Relaxed structures: Ti3Ta3Ge4

In Ti3Ta3Ge4, one Ge atom in 12 (site 2 of 3) was replaced by Si or As. All runs used one cell of 30 atoms, in which the atoms and the lattice relaxed.

Ti3Ta3Ge4 (C2), relaxed in r2SCAN:
{"group": "C2", "cell": {"a": 9.564, "b": 9.639, "c": 3.497, "beta": 90.0}, "sites": [["Ge", "2a", 0, 0.1979, 0], ["Ge", "2a", 0, 0.4573, 0], ["Ge", "4c", 0.1328, 0.8346, 0.9998], ["Ta", "2b", 0, 0.6598, 0.5], ["Ta", "4c", 0.2484, 0.5822, 0], ["Ti", "2b", 0, 0.0006, 0.5], ["Ti", "4c", 0.1699, 0.3309, 0.5002]]}

Ti3Ta3Ge4 (C2), relaxed in PBEsol:
{"group": "C2", "cell": {"a": 9.535, "b": 9.611, "c": 3.453, "beta": 90.01}, "sites": [["Ge", "2b", 0, 0.1974, 0.5], ["Ge", "2b", 0, 0.4573, 0.5], ["Ge", "4c", 0.1333, 0.8349, 0.4998], ["Ta", "2a", 0, 0.6603, 0], ["Ta", "4c", 0.2484, 0.5823, 0.5], ["Ti", "2a", 0, 0.0003, 0], ["Ti", "4c", 0.1695, 0.3307, 0.0001]]}

Ti3Ta3Ge4 (C2), relaxed in HSE06:
{"group": "C2", "cell": {"a": 9.536, "b": 9.612, "c": 3.494, "beta": 90.0}, "sites": [["Ge", "2b", 0, 0.1981, 0.5], ["Ge", "2b", 0, 0.4572, 0.5], ["Ge", "4c", 0.1329, 0.8346, 0.4998], ["Ta", "2a", 0, 0.66, 0], ["Ta", "4c", 0.2488, 0.5821, 0.5], ["Ti", "2a", 0, 0.0007, 0], ["Ti", "4c", 0.1698, 0.3309, 0.0002]]}

Si substituting for Ge (site 2 of 3) in Ti3Ta3Ge4 (C2), 1 in 12, relaxed in r2SCAN:
30
Lattice="3.4938 -4.7738 4.8114 -3.4938 4.7738 4.8114 -6.9881 -4.7741 4.8114" pbc="T T T"
Ge -1.747 -1.269 1.597
Ta -3.494 0 3.275
Ta -5.239 -2.376 4.019
Ta -1.751 -2.375 4.023
Ta -1.749 2.375 4.019
Ge -5.237 -0.001 5.225
Ge -1.751 0 5.225
Ge -5.238 -6.043 6.405
Ge -1.753 -6.036 6.408
Ge -5.245 -3.505 6.405
Ge -1.747 -3.505 6.408
Ge 1.753 -3.512 6.408
Ti -6.999 -1.613 6.415
Ti -3.493 -1.624 6.442
Ti 0.012 -1.614 6.417
Ti -3.495 1.624 6.442
Ge -5.244 -0.008 7.72
Ge -1.744 0.008 7.72
Ta -6.97 -4.775 8.114
Ta -3.512 -4.773 8.114
Ta -5.239 -7.124 8.846
Ta -5.243 -2.424 8.846
Ta -1.743 -2.399 8.834
Ti -6.997 0.002 9.611
Ti -3.494 0 9.621
Si -5.241 -4.774 10.038
Ti -6.977 -3.161 11.226
Ti -3.506 -3.16 11.228
Ge -5.241 -4.774 12.492
Ti -6.979 -4.776 14.422

Si substituting for Ge (site 2 of 3) in Ti3Ta3Ge4 (C2), 1 in 12, relaxed in PBEsol:
30
Lattice="3.4503 -4.76 4.7975 -3.4503 4.76 4.7975 -6.9013 -4.7604 4.7975" pbc="T T T"
Ge -1.725 -1.27 1.59
Ta -3.451 0 3.26
Ta -5.174 -2.369 4.007
Ta -1.729 -2.368 4.01
Ta -1.727 2.368 4.007
Ti 0 -4.76 4.798
Ge -5.171 0 5.21
Ge -1.73 0 5.21
Ge -5.173 -6.03 6.385
Ge -1.732 -6.023 6.388
Ge -5.179 -3.49 6.385
Ge -1.726 -3.49 6.387
Ge 1.731 -3.497 6.388
Ti -6.911 -1.605 6.399
Ti -3.45 -1.615 6.425
Ti 0.01 -1.607 6.401
Ti -3.451 1.615 6.425
Ge -5.178 -0.008 7.703
Ge -1.723 0.007 7.703
Ta -6.885 -4.762 8.085
Ta -3.467 -4.759 8.085
Ta -5.174 -7.106 8.819
Ta -5.178 -2.415 8.819
Ta -1.721 -2.392 8.807
Ti -10.343 -0.002 9.585
Ti -6.91 0.002 9.585
Si -5.176 -4.76 10.01
Ti -6.891 -3.155 11.196
Ti -3.461 -3.154 11.198
Ge -5.176 -4.76 12.462

Si substituting for Ge (site 2 of 3) in Ti3Ta3Ge4 (C2), 1 in 12, relaxed in HSE06:
30
Lattice="3.4914 -4.7594 4.7984 -3.4914 4.7594 4.7984 -6.9832 -4.7596 4.7984" pbc="T T T"
Ge -1.746 -1.266 1.592
Ta -3.492 0 3.265
Ta -5.236 -2.372 4.009
Ta -1.749 -2.372 4.013
Ta -1.747 2.372 4.009
Ge -5.234 -0.001 5.211
Ge -1.749 0.001 5.211
Ge -5.234 -6.026 6.387
Ge -1.752 -6.018 6.391
Ge -5.241 -3.494 6.387
Ge -1.746 -3.494 6.391
Ge 1.752 -3.501 6.391
Ti -6.994 -1.608 6.398
Ti -3.49 -1.618 6.425
Ti 0.011 -1.609 6.401
Ti -3.493 1.618 6.425
Ge -5.24 -0.008 7.698
Ge -1.743 0.008 7.698
Ta -6.966 -4.761 8.089
Ta -3.509 -4.758 8.089
Ta -5.236 -7.106 8.823
Ta -5.239 -2.413 8.823
Ta -1.742 -2.388 8.812
Ti -6.991 0.002 9.585
Ti -3.492 0 9.594
Si -5.237 -4.76 10.011
Ti -6.972 -3.152 11.197
Ti -3.503 -3.151 11.199
Ge -5.237 -4.76 12.459
Ti -6.975 -4.762 14.383

As substituting for Ge (site 2 of 3) in Ti3Ta3Ge4 (C2), 1 in 12, relaxed in r2SCAN:
30
Lattice="3.5004 -4.7722 4.8245 -3.5004 4.7722 4.8245 -7.0016 -4.7728 4.8245" pbc="T T T"
Ge -1.76 -1.276 1.593
Ta -3.501 0 3.278
Ta -0.007 -0.001 3.277
Ta -5.252 -2.369 4.028
Ta -1.751 -2.37 4.03
Ta -1.749 2.368 4.028
Ti -3.491 -4.771 4.829
Ti 3.491 -4.774 4.829
Ge -5.241 -0.001 5.235
Ge -1.76 0 5.235
Ge -5.247 -6.045 6.416
Ge -1.748 -6.042 6.418
Ge -5.256 -3.501 6.416
Ge -1.741 -3.496 6.418
Ge 1.747 -3.503 6.418
Ti -7.006 -1.608 6.455
Ti -3.5 -1.625 6.461
Ti 0.006 -1.603 6.453
Ti -3.501 1.625 6.461
Ge -5.25 -0.001 7.74
Ge -1.751 0.001 7.74
Ta -3.494 -4.772 8.102
Ta -5.25 -7.141 8.853
Ta -5.252 -2.404 8.853
Ta -1.75 -2.403 8.854
Ti -3.501 0 9.641
As -5.251 -4.773 10.043
Ti -6.997 -3.165 11.279
Ti -3.507 -3.169 11.278
Ge -5.251 -4.773 12.609

As substituting for Ge (site 2 of 3) in Ti3Ta3Ge4 (C2), 1 in 12, relaxed in PBEsol:
30
Lattice="3.4566 -4.7575 4.8093 -3.4566 4.7575 4.8093 -6.9143 -4.7583 4.8093" pbc="T T T"
Ti -0.009 -0.003 0.007
Ge -1.738 -1.277 1.586
Ta -3.457 0 3.262
Ta -0.005 -0.002 3.264
Ta -5.187 -2.361 4.015
Ta -1.729 -2.363 4.016
Ta -1.727 2.361 4.015
Ti -3.449 -4.755 4.817
Ge -5.174 -0.001 5.219
Ge -1.74 0 5.219
Ge -5.18 -6.031 6.394
Ge -1.727 -6.027 6.396
Ge -5.191 -3.486 6.394
Ge -1.719 -3.481 6.396
Ge 1.726 -3.489 6.396
Ti -6.921 -1.597 6.434
Ti -3.457 -1.616 6.444
Ti 0.007 -1.593 6.433
Ti -3.457 1.616 6.444
Ge -5.185 -0.002 7.721
Ge -1.729 0.001 7.721
Ta -3.452 -4.756 8.073
Ta -5.184 -7.119 8.825
Ta -5.187 -2.398 8.825
Ta -1.728 -2.395 8.825
Ti -3.457 0 9.614
As -5.186 -4.758 10.014
Ti -6.908 -3.161 11.244
Ti -3.465 -3.165 11.243
Ge -5.186 -4.758 12.571

As substituting for Ge (site 2 of 3) in Ti3Ta3Ge4 (C2), 1 in 12, relaxed in HSE06:
30
Lattice="3.4961 -4.7575 4.8111 -3.4961 4.7575 4.8111 -6.9929 -4.758 4.8111" pbc="T T T"
Ge -1.757 -1.273 1.589
Ta -3.496 0 3.267
Ta -0.005 0 3.271
Ta -5.245 -2.365 4.018
Ta -1.749 -2.367 4.02
Ta -1.747 2.365 4.018
Ti -3.489 -4.756 4.814
Ti 3.488 -4.759 4.814
Ge -5.233 -0.001 5.221
Ge -1.759 0 5.221
Ge -5.24 -6.026 6.399
Ge -1.747 -6.023 6.401
Ge -5.249 -3.489 6.399
Ge -1.74 -3.485 6.4
Ge 1.746 -3.493 6.401
Ti -6.998 -1.602 6.434
Ti -3.496 -1.62 6.444
Ti 0.007 -1.598 6.433
Ti -3.497 1.62 6.444
Ge -5.244 -0.002 7.717
Ge -1.749 0.002 7.717
Ta -3.492 -4.758 8.082
Ta -5.244 -7.121 8.831
Ta -5.246 -2.395 8.831
Ta -1.748 -2.391 8.831
Ti -3.496 0 9.614
As -5.245 -4.758 10.017
Ti -6.987 -3.156 11.245
Ti -3.503 -3.16 11.244
Ge -5.245 -4.758 12.568
